Crystal record: MgHgZn3Se5 (R3m)

MgHgZn3Se5 was modelled from MgHgZn3S5 (R3m; itself made from ZnS by substitution) by replacing S by Se.

Structure relaxed by PBE in the program VASP. Also run on that structure: LAK (VASP). Relaxed separately: the machine-learned potential PET-MAD-S 1.6.

Computing times, on virtual CPUs of a shared server
Method | k-points | One run
PBE (VASP) | 7×7×7 | 3.2 min on 2 CPUs
LAK (VASP) | 7×7×7 | 16 min on 6 CPUs
PET-MAD-S 1.6 | n/a | under 1 s on 1 CPU
One run is the wall time to compute the 10-atom cell from scratch, at fixed geometry with those k-points, plus any analysis of its bands, orbitals and charges, which differs between methods.

Spin-orbit coupling is left out of the properties listed below, though the crystal holds Hg.

Property | Method and value
Band gap (eV) | PBE gives 0.31, LAK gives 1.04
Formation energy (eV/atom) | PBE gives −0.691, PET-MAD-S 1.6 gives −0.844
Volume per atom (Å³) | PBE gives 25.62, PET-MAD-S 1.6 gives 24.76
Bulk modulus (GPa) | PET-MAD-S 1.6 gives 54
Harmonic-mean electron mass (m_e) | PBE gives 0.060
Harmonic-mean hole mass (m_e) | PBE gives 0.19

In PBE the gap is direct; the valence edge is mainly Se p; the conduction edge is mainly Zn s and Se s.

At 0 K, PET-MAD-S 1.6 finds no imaginary vibration in a supercell of 40 atoms.

data_MgHgZn3Se5
_symmetry_space_group_name_H-M 'R3m'
_symmetry_Int_Tables_number 160
_cell_length_a 4.159
_cell_length_b 4.159
_cell_length_c 51.304
_cell_angle_alpha 90
_cell_angle_beta 90
_cell_angle_gamma 120
loop_
_atom_site_label
_atom_site_fract_x
_atom_site_fract_y
_atom_site_fract_z
Mg1 0 0 0.5345
Se1 0 0 0.6792
Se2 0 0 0.0869
Se3 0 0 0.4837
Se4 0 0 0.2187
Se5 0 0 0.949
Zn1 0 0 0.1351
Zn2 0 0 0.2671
Zn3 0 0 0.9975
Hg1 0 0 0.7315

Mg has 4 Se at 2.57 to 2.60 Å; Zn has 4 Se at 2.47 to 2.53 Å; Hg has 4 Se at 2.66 to 2.68 Å.